Crystal record: BaGa2B2S7 (R32)

BaGa2B2S7 was derived from BaGa2B2O7 (R32) by replacing O by S.

How was it computed?
We optimised the atoms and lattice with plane-wave HSE06 in VASP, keeping the symmetry. We then ran SCAN (GPAW) on the result. For comparison we relaxed it with r2SCAN (VASP) and TM (VASP).

Computing times, on virtual CPUs of a shared Intel Xeon server
Method | k-points | One run
HSE06 (VASP) | 3×3×3 | not given
r2SCAN (VASP) | 5×5×5 | not given
SCAN (GPAW) | 5×5×5 | 40 min on 4 CPUs
TM (VASP) | 5×5×5 | not given
SCAN0 (VASP) | 3×3×3 | not given
One run is the wall time to compute the 12-atom cell from scratch, at fixed geometry with those k-points, plus any analysis of its bands, orbitals and charges, which differs between methods. Semilocal runs correct the energies, forces and stresses of HSE06 (VASP) for a coarse k-mesh, and a single run's time leaves them out.

A machine-learned potential finds that this structure, once disturbed, distorts and gains at least 91 meV per atom. The formation energy's elemental references include the S8 molecule. TM is Tao and Mo's meta-GGA, which comes from an expansion of the density matrix. TM typically makes a semiconductor's gap 1.0 eV too narrow. The HSE06 k-mesh is coarse, which can put its gap about 0.05 eV off.

Where are the atoms?
Trigonal, R32 (No. 155, hexagonal axes), with a = 6.032 Å, c = 32.212 Å
B 6c (0, 0, 0.2585)
S 3b (0, 0, 1/2), 18f (0.3639, 0.0374, 0.0726)
Ga 6c (0, 0, 0.4327)
Ba 3a (0, 0, 0)

Ba has 6 S at 3.14 Å; Ga has 4 S at 2.17 to 2.32 Å; B has 3 S at 1.81 Å.

What does the calculation predict?
Property | HSE06 | r2SCAN | SCAN | TM
Band gap (eV) | 2.89 | 2.20 | 2.13 | 1.97
Formation energy (eV/atom) | −0.811 | −0.863 | n/a | −0.739
Volume per atom (Å³) | 28.19 | 28.21 | n/a | 27.85
Harmonic-mean electron mass (m_e) | n/a | 0.750 | n/a | 0.764

In HSE06 the gap is direct. SCAN0 typically makes a semiconductor's gap 0.7 eV too wide. The hybrid SCAN0 in the program VASP disagrees on the band gap, giving 3.82 eV.

What is known of its stability?
At 0 K, PBEsol in the program VASP finds it unstable, with imaginary vibration at the zone centre (down to 151i cm⁻¹).